Relaxed structures: Ti2AgIn

Films of Ti2AgIn with (110) faces were cut to different thicknesses. Each has the bulk's composition, and bare surfaces. The in-plane lattice was held at the bulk's, and all atoms relaxed.

The (110) surface of Ti2AgIn (P4mm), 4.6 Å film, relaxed in LDA:
8
Lattice="6.3215 0 0 0 4.6431 0 0 0 15.3216" pbc="T T F"
In 3.917 0 6.007
Ti 0.822 0 6.643
Ag 2.446 2.322 6.572
Ti 5.458 2.322 6.87
Ti 5.458 0 8.452
Ag 2.446 0 8.75
Ti 0.822 2.322 8.678
In 3.917 2.322 9.314

The (110) surface of Ti2AgIn (P4mm), 7.0 Å film, relaxed in LDA:
12
Lattice="6.3215 0 0 0 4.6431 0 0 0 17.6432" pbc="T T F"
In 3.963 0 6.21
Ag 2.316 2.322 6.502
Ti 5.629 2.322 6.548
Ti 0.718 0 6.672
Ag 2.397 0 8.822
Ti 5.574 0 8.822
Ti 0.757 2.322 8.822
In 3.948 2.322 8.822
Ti 0.718 0 10.972
Ag 2.316 2.322 11.141
Ti 5.629 2.322 11.095
In 3.963 0 11.433

The (110) surface of Ti2AgIn (P4mm), 9.3 Å film, relaxed in LDA:
16
Lattice="6.3215 0 0 0 4.6431 0 0 0 19.9648" pbc="T T F"
In 3.932 0 6.077
Ti 0.803 0 6.486
Ag 2.36 2.322 6.607
Ti 5.519 2.322 6.76
Ti 5.633 0 8.566
Ag 2.34 0 8.674
Ti 0.735 2.322 8.865
In 3.965 2.322 8.999
In 3.965 0 10.966
Ti 0.735 0 11.099
Ag 2.34 2.322 11.291
Ti 5.633 2.322 11.399
Ti 5.519 0 13.205
Ag 2.36 0 13.357
Ti 0.803 2.322 13.479
In 3.932 2.322 13.888
